Computed properties of FeMnCo2Pd8 (P-31m)

FeMnCo2Pd8 was derived from FeCo3Ni8 (P-31m) by replacing 33.3% of the Co by Mn in an ordered pattern, then replacing Ni by Pd.

We optimised the atoms and lattice with plane-wave r2SCAN in our DFT code, keeping the symmetry. We then ran the hybrid HSE06 (our DFT code) on the result. For comparison we relaxed it with PBEsol (our DFT code).

Computing times, on virtual CPUs of a shared AMD EPYC server
Method | k-points | One run
r2SCAN (our DFT code) | 9×9×4 | 1.7 min on 2 CPUs
r2SCAN (VASP) | 9×9×4 | not given
PBEsol (our DFT code) | 9×9×4 | 1.8 min on 1 CPU
HSE06 (our DFT code) | 9×9×4 | 4.5 min on 16 CPUs
HISS (our DFT code) | 9×9×4 | 1.8 min on 16 CPUs
PBEsol+DMFT (w2dynamics) | 8×8×4 | not given
One run is the wall time to compute the 12-atom cell from scratch, at fixed geometry with those k-points, plus any analysis of its bands, orbitals and charges, which differs between methods. DMFT's k-points and times are for primitive cells, which can have fewer atoms, and one run covers its bands and all the iterations of its loop.

r2SCAN tends to overstate a metal's moments. The formation energy's elemental references include antiferromagnetic fcc Mn. HSE06 tends to make a metal's bands too wide and its moments too large, so a GGA is often nearer to measurement. The density of states is a broadened average over interpolated bands, and can be 20% or more from the value at the Fermi level itself. Bulk FeMnCo2Pd8 was computed with parallel spins. At its relaxed geometry under PBEsol, the lower of two antiparallel starts ends about 25 meV per magnetic atom higher, and no other order was tried.

The crystal is trigonal (P-31m). Its primitive cell in POSCAR format:
FeMnCo2Pd8
1.0
4.756 0 0
-2.378 4.1188 0
0 0 8.7238
Fe Mn Co Pd
1 1 2 8
Direct
0 0 0
0 0 0.5
0.3333 0.6667 0.5
0.6667 0.3333 0.5
0.3333 0.6667 0
0.6667 0.3333 0
0.3349 0 0.259
0.6651 0 0.741
0 0.3349 0.259
0 0.6651 0.741
0.6651 0.6651 0.259
0.3349 0.3349 0.741

At 0 K, the machine-learned potential MACE-MPA-0 finds it unstable, with imaginary vibration at the zone centre (down to 35i cm⁻¹).

Property | Method and value
Formation energy (eV/atom) | r2SCAN gives −0.105, PBEsol gives 0.000
Spin moment per atom (μB) | r2SCAN gives 1.15, HSE06 gives 1.12, PBEsol gives 1.09
Volume per atom (Å³) | r2SCAN gives 14.24, PBEsol gives 13.71
Density of states within 0.4 eV of E_F (states/eV per atom) | r2SCAN gives 0.76, HSE06 gives 0.46, PBEsol gives 1.03

It has no band gap in r2SCAN, and the states at the Fermi level are mainly Pd d and Co d. It has none in HSE06 or HISS either. Dynamical mean-field theory (PBEsol+DMFT in w2dynamics; U = 7.3 eV and J = 0.88 eV on Co d; U = 6.6 eV and J = 0.82 eV on Fe d; U = 6 eV and J = 0.76 eV on Mn d; U = 5.1 eV and J = 0.7 eV on Pd d) describes the paramagnet at 600 K. Such results depend on U and J. The paramagnet is a metal whose carriers scatter off the localised d electrons of Mn, so no mass enhancement is given. It has unscreened d moments of up to 4.1 μB.